Orthorhombic CaSnZn2O4 from first principles

CaSnZn2O4 was built from MgSnZn2O4 (Pmm2; itself made from SnO by substitution) by replacing Mg by Ca.

r2SCAN: meta-GGA DFT (VASP), gave the structure
HSE06: hybrid DFT (VASP), at the r2SCAN geometry
PBEsol: plane-wave DFT (VASP), relaxed for itself

Computing times, on virtual CPUs of a shared Intel Xeon server
Method | k-points | One run
r2SCAN (VASP) | 12×6×9 | 2.8 min on 12 CPUs
PBEsol (VASP) | 12×6×9 | 3.1 min on 2 CPUs
MS1 (VASP) | 12×6×9 | 5.3 min on 6 CPUs
revM06 (VASP) | 5×3×4 | 57 min on 16 CPUs
HSE06 (VASP) | 7×3×5 | 19 min on 16 CPUs
One run is the wall time to compute the 8-atom cell from scratch, at fixed geometry with those k-points, plus any analysis of its bands, orbitals and charges, which differs between methods. Semilocal runs correct the energies, forces and stresses of revM06 (VASP) for a coarse k-mesh, and a single run's time leaves them out.

data_CaSnZn2O4
_symmetry_space_group_name_H-M 'Pmm2'
_symmetry_Int_Tables_number 25
_cell_length_a 3.586
_cell_length_b 7.056
_cell_length_c 5.068
_cell_angle_alpha 90
_cell_angle_beta 90
_cell_angle_gamma 90
loop_
_atom_site_label
_atom_site_fract_x
_atom_site_fract_y
_atom_site_fract_z
O1 0.5 0 0.6297
O2 0 0.2155 0.0453
O3 0.5 0.5 0.9637
Ca1 0 0 0.3722
Zn1 0.5 0.2204 0.8664
Sn1 0 0.5 0.2111

Ca has 4 O at 2.22 to 2.25 Å; Zn has 4 O at 1.96 to 2.03 Å; Sn has 4 O at 2.18 to 2.19 Å.

Property | Method and value
Band gap (eV) | r2SCAN gives 1.75, HSE06 gives 2.31, PBEsol gives 1.43
Formation energy (eV/atom) | r2SCAN gives −1.829, PBEsol gives −1.705
Volume per atom (Å³) | r2SCAN gives 16.03, PBEsol gives 15.87
Harmonic-mean electron mass (m_e) | r2SCAN gives 0.573, PBEsol gives 0.596
Harmonic-mean hole mass (m_e) | PBEsol gives 3.10

In r2SCAN the gap is indirect; the valence edge is mainly O p, Sn s and Sn p. revM06 typically makes a semiconductor's gap 1.3 eV too wide. The hybrid revM06 in the program VASP disagrees on the band gap, giving 3.73 eV.

At 0 K, the machine-learned potential MACE-MPA-0 finds no imaginary vibration in a supercell of 32 atoms.